Relaxed structures: In

Films of In with (001) faces were cut to different thicknesses. Each has the bulk's composition, and bare surfaces. The in-plane lattice was held at the bulk's, and all atoms relaxed.

The (001) surface of In (Im-3m), 17.2 Å film, relaxed in PBE (Quantum ESPRESSO):
9
Lattice="3.815 0 0 0 3.815 0 0 0 28.2482" pbc="T T F"
In 1.907 1.907 6.676
In 0 0 8.512
In 1.907 1.907 10.318
In 0 0 12.181
In 1.907 1.907 14.124
In 0 0 16.067
In 1.907 1.907 17.931
In 0 0 19.736
In 1.907 1.907 21.572
